Relaxed structures: InN

Biaxial strain was applied to InN in the (0001) plane. Positive strain is tensile. The atoms and the rest of the lattice relaxed, so that the only stress is the imposed one.

InN (P63mc), -0.75% biaxial strain in the (0001) plane, relaxed in PBEsol (VASP):
{"group": "P6_3mc", "cell": {"a": 3.512, "c": 5.75}, "sites": [["In", "2b", "1/3", "2/3", 0.002], ["N", "2b", "1/3", "2/3", 0.378]]}

InN (P63mc), +0.75% biaxial strain in the (0001) plane, relaxed in PBEsol (VASP):
{"group": "P6_3mc", "cell": {"a": 3.565, "c": 5.681}, "sites": [["In", "2b", "1/3", "2/3", 0.999], ["N", "2b", "1/3", "2/3", 0.381]]}

InN (P63mc), +1.5% biaxial strain in the (0001) plane, relaxed in PBEsol (VASP):
{"group": "P6_3mc", "cell": {"a": 3.592, "c": 5.647}, "sites": [["In", "2b", "1/3", "2/3", 0.9976], ["N", "2b", "1/3", "2/3", 0.3824]]}

InN (P63mc), +1.5% biaxial strain in the (0001) plane, other dimensions held, relaxed in PBEsol (VASP):
{"group": "P6_3mc", "cell": {"a": 3.592, "c": 5.716}, "sites": [["In", "2b", "1/3", "2/3", 0.999], ["N", "2b", "1/3", "2/3", 0.381]]}
